Computed properties of Hf2CoRu2Si4 (Imm2)

Hf2CoRu2Si4 was derived from Hf2CoNi2Si4 (Imm2; itself made from NiSi2 by substitution) by replacing Ni by Ru.

VASP relaxed the cell in PBE, with PBE PAW potentials (Si, Co, Ru_pv, Hf_pv), a 450 eV cutoff, Gaussian smearing of 0.1 eV.

Computing times, on virtual CPUs of a shared server
Method | k-points | One run
PBE (VASP) | 9×9×9 | 2.8 min on 4 CPUs
One run is the wall time to compute the 9-atom cell from scratch, at fixed geometry with those k-points, plus any analysis of its bands, orbitals and charges, which differs between methods.

The density of states is a broadened average over interpolated bands, and can be 20% or more from the value at the Fermi level itself. The properties listed below are for a state with no moment on Co.

data_Hf2CoRu2Si4
_symmetry_space_group_name_H-M 'Imm2'
_symmetry_Int_Tables_number 44
_cell_length_a 4.2
_cell_length_b 6.552
_cell_length_c 10.356
_cell_angle_alpha 90
_cell_angle_beta 90
_cell_angle_gamma 90
loop_
_atom_site_label
_atom_site_fract_x
_atom_site_fract_y
_atom_site_fract_z
Si1 0 0.3103 0.8212
Si2 0 0.2937 0.1795
Co1 0 0 0.3039
Ru1 0 0 0.0018
Ru2 0 0 0.6998
Hf1 0 0.2515 0.4965

Property | PBE
Formation energy (eV/atom) | −0.452
Volume per atom (Å³) | 15.83
Density of states at E_F (states/eV per atom) | 0.44

It has no band gap in PBE, and the states at the Fermi level are mainly Ru d, Co d and Hf d. The machine-learned potential MACE-MPA-0 has no result, as it relaxes the parent to another structure.